Relaxed structures: Ca2SSe

Biaxial strain was applied to Ca2SSe in the (0001) plane. Positive strain is tensile. Indices refer to the conventional cell of the ordered crystal (R-3m). On the cubic axes of the simpler crystal in which S and Se aren't told apart, (0001) is of the type {111}. The atoms and the rest of the lattice relaxed, so that the only stress is the imposed one.

Ca2SSe (R-3m), relaxed in r2SCAN (VASP):
{"group": "R-3m", "cell": {"a": 4.116, "c": 20.185}, "sites": [["Ca", "6c", 0, 0, 0.2471], ["S", "3b", 0, 0, 0.5], ["Se", "3a", 0, 0, 0]]}

Ca2SSe (R-3m), relaxed in PBEsol (VASP):
{"group": "R-3m", "cell": {"a": 4.069, "c": 19.958}, "sites": [["Ca", "6c", 0, 0, 0.2469], ["S", "3b", 0, 0, 0.5], ["Se", "3a", 0, 0, 0]]}

Ca2SSe (R-3m), relaxed in WC (GPAW):
{"group": "R-3m", "cell": {"a": 4.07, "c": 19.963}, "sites": [["Ca", "6c", 0, 0, 0.2469], ["S", "3b", 0, 0, 0.5], ["Se", "3a", 0, 0, 0]]}

Ca2SSe (R-3m), relaxed in OFR2 (VASP):
{"group": "R-3m", "cell": {"a": 4.068, "c": 19.953}, "sites": [["Ca", "6c", 0, 0, 0.2471], ["S", "3b", 0, 0, 0.5], ["Se", "3a", 0, 0, 0]]}

Ca2SSe (R-3m), relaxed in rSCAN (VASP):
{"group": "R-3m", "cell": {"a": 4.109, "c": 20.144}, "sites": [["Ca", "6c", 0, 0, 0.2471], ["S", "3b", 0, 0, 0.5], ["Se", "3a", 0, 0, 0]]}

Ca2SSe (R-3m), -1.5% biaxial strain in the (0001) plane, relaxed in r2SCAN (VASP):
{"group": "R-3m", "cell": {"a": 4.055, "c": 20.395}, "sites": [["Ca", "6c", 0, 0, 0.2471], ["S", "3b", 0, 0, 0.5], ["Se", "3a", 0, 0, 0]]}

Ca2SSe (R-3m), -1.5% biaxial strain in the (0001) plane, relaxed in PBEsol (VASP):
{"group": "R-3m", "cell": {"a": 4.008, "c": 20.183}, "sites": [["Ca", "6c", 0, 0, 0.2469], ["S", "3b", 0, 0, 0.5], ["Se", "3a", 0, 0, 0]]}

Ca2SSe (R-3m), -1.5% biaxial strain in the (0001) plane, relaxed in WC (GPAW):
{"group": "R-3m", "cell": {"a": 4.009, "c": 20.189}, "sites": [["Ca", "6c", 0, 0, 0.2469], ["S", "3b", 0, 0, 0.5], ["Se", "3a", 0, 0, 0]]}

Ca2SSe (R-3m), -1.5% biaxial strain in the (0001) plane, relaxed in OFR2 (VASP):
{"group": "R-3m", "cell": {"a": 4.008, "c": 20.176}, "sites": [["Ca", "6c", 0, 0, 0.2471], ["S", "3b", 0, 0, 0.5], ["Se", "3a", 0, 0, 0]]}

Ca2SSe (R-3m), -1.5% biaxial strain in the (0001) plane, relaxed in rSCAN (VASP):
{"group": "R-3m", "cell": {"a": 4.047, "c": 20.358}, "sites": [["Ca", "6c", 0, 0, 0.2471], ["S", "3b", 0, 0, 0.5], ["Se", "3a", 0, 0, 0]]}

Ca2SSe (R-3m), -0.75% biaxial strain in the (0001) plane, relaxed in r2SCAN (VASP):
{"group": "R-3m", "cell": {"a": 4.086, "c": 20.29}, "sites": [["Ca", "6c", 0, 0, 0.2471], ["S", "3b", 0, 0, 0.5], ["Se", "3a", 0, 0, 0]]}

Ca2SSe (R-3m), -0.75% biaxial strain in the (0001) plane, relaxed in PBEsol (VASP):
{"group": "R-3m", "cell": {"a": 4.038, "c": 20.071}, "sites": [["Ca", "6c", 0, 0, 0.2469], ["S", "3b", 0, 0, 0.5], ["Se", "3a", 0, 0, 0]]}

Ca2SSe (R-3m), -0.75% biaxial strain in the (0001) plane, relaxed in WC (GPAW):
{"group": "R-3m", "cell": {"a": 4.039, "c": 20.076}, "sites": [["Ca", "6c", 0, 0, 0.2469], ["S", "3b", 0, 0, 0.5], ["Se", "3a", 0, 0, 0]]}

Ca2SSe (R-3m), -0.75% biaxial strain in the (0001) plane, relaxed in OFR2 (VASP):
{"group": "R-3m", "cell": {"a": 4.038, "c": 20.064}, "sites": [["Ca", "6c", 0, 0, 0.2471], ["S", "3b", 0, 0, 0.5], ["Se", "3a", 0, 0, 0]]}

Ca2SSe (R-3m), -0.75% biaxial strain in the (0001) plane, relaxed in rSCAN (VASP):
{"group": "R-3m", "cell": {"a": 4.078, "c": 20.254}, "sites": [["Ca", "6c", 0, 0, 0.2471], ["S", "3b", 0, 0, 0.5], ["Se", "3a", 0, 0, 0]]}

Ca2SSe (R-3m), +0.75% biaxial strain in the (0001) plane, relaxed in r2SCAN (VASP):
{"group": "R-3m", "cell": {"a": 4.147, "c": 20.079}, "sites": [["Ca", "6c", 0, 0, 0.2471], ["S", "3b", 0, 0, 0.5], ["Se", "3a", 0, 0, 0]]}

Ca2SSe (R-3m), +0.75% biaxial strain in the (0001) plane, relaxed in PBEsol (VASP):
{"group": "R-3m", "cell": {"a": 4.099, "c": 19.846}, "sites": [["Ca", "6c", 0, 0, 0.2469], ["S", "3b", 0, 0, 0.5], ["Se", "3a", 0, 0, 0]]}

Ca2SSe (R-3m), +0.75% biaxial strain in the (0001) plane, relaxed in WC (GPAW):
{"group": "R-3m", "cell": {"a": 4.1, "c": 19.849}, "sites": [["Ca", "6c", 0, 0, 0.2469], ["S", "3b", 0, 0, 0.5], ["Se", "3a", 0, 0, 0]]}

Ca2SSe (R-3m), +0.75% biaxial strain in the (0001) plane, relaxed in OFR2 (VASP):
{"group": "R-3m", "cell": {"a": 4.099, "c": 19.839}, "sites": [["Ca", "6c", 0, 0, 0.2471], ["S", "3b", 0, 0, 0.5], ["Se", "3a", 0, 0, 0]]}

Ca2SSe (R-3m), +0.75% biaxial strain in the (0001) plane, relaxed in rSCAN (VASP):
{"group": "R-3m", "cell": {"a": 4.14, "c": 20.047}, "sites": [["Ca", "6c", 0, 0, 0.2471], ["S", "3b", 0, 0, 0.5], ["Se", "3a", 0, 0, 0]]}

Ca2SSe (R-3m), +1.5% biaxial strain in the (0001) plane, relaxed in r2SCAN (VASP):
{"group": "R-3m", "cell": {"a": 4.178, "c": 19.973}, "sites": [["Ca", "6c", 0, 0, 0.2471], ["S", "3b", 0, 0, 0.5], ["Se", "3a", 0, 0, 0]]}

Ca2SSe (R-3m), +1.5% biaxial strain in the (0001) plane, relaxed in PBEsol (VASP):
{"group": "R-3m", "cell": {"a": 4.13, "c": 19.733}, "sites": [["Ca", "6c", 0, 0, 0.2469], ["S", "3b", 0, 0, 0.5], ["Se", "3a", 0, 0, 0]]}

Ca2SSe (R-3m), +1.5% biaxial strain in the (0001) plane, relaxed in WC (GPAW):
{"group": "R-3m", "cell": {"a": 4.131, "c": 19.735}, "sites": [["Ca", "6c", 0, 0, 0.2469], ["S", "3b", 0, 0, 0.5], ["Se", "3a", 0, 0, 0]]}

Ca2SSe (R-3m), +1.5% biaxial strain in the (0001) plane, relaxed in OFR2 (VASP):
{"group": "R-3m", "cell": {"a": 4.13, "c": 19.727}, "sites": [["Ca", "6c", 0, 0, 0.2471], ["S", "3b", 0, 0, 0.5], ["Se", "3a", 0, 0, 0]]}

Ca2SSe (R-3m), +1.5% biaxial strain in the (0001) plane, relaxed in rSCAN (VASP):
{"group": "R-3m", "cell": {"a": 4.17, "c": 19.95}, "sites": [["Ca", "6c", 0, 0, 0.2471], ["S", "3b", 0, 0, 0.5], ["Se", "3a", 0, 0, 0]]}

Ca2SSe (R-3m), +1.5% biaxial strain in the (0001) plane, other dimensions held, relaxed in r2SCAN (VASP):
{"group": "R-3m", "cell": {"a": 4.178, "c": 20.187}, "sites": [["Ca", "6c", 0, 0, 0.2471], ["S", "3b", 0, 0, 0.5], ["Se", "3a", 0, 0, 0]]}

Ca2SSe (R-3m), +1.5% biaxial strain in the (0001) plane, other dimensions held, relaxed in PBEsol (VASP):
{"group": "R-3m", "cell": {"a": 4.13, "c": 19.958}, "sites": [["Ca", "6c", 0, 0, 0.247], ["S", "3b", 0, 0, 0.5], ["Se", "3a", 0, 0, 0]]}

Ca2SSe (R-3m), +1.5% biaxial strain in the (0001) plane, other dimensions held, relaxed in WC (GPAW):
{"group": "R-3m", "cell": {"a": 4.131, "c": 19.963}, "sites": [["Ca", "6c", 0, 0, 0.247], ["S", "3b", 0, 0, 0.5], ["Se", "3a", 0, 0, 0]]}

Ca2SSe (R-3m), +1.5% biaxial strain in the (0001) plane, other dimensions held, relaxed in OFR2 (VASP):
{"group": "R-3m", "cell": {"a": 4.13, "c": 19.954}, "sites": [["Ca", "6c", 0, 0, 0.2471], ["S", "3b", 0, 0, 0.5], ["Se", "3a", 0, 0, 0]]}

Ca2SSe (R-3m), +1.5% biaxial strain in the (0001) plane, other dimensions held, relaxed in rSCAN (VASP):
{"group": "R-3m", "cell": {"a": 4.17, "c": 20.145}, "sites": [["Ca", "6c", 0, 0, 0.2471], ["S", "3b", 0, 0, 0.5], ["Se", "3a", 0, 0, 0]]}
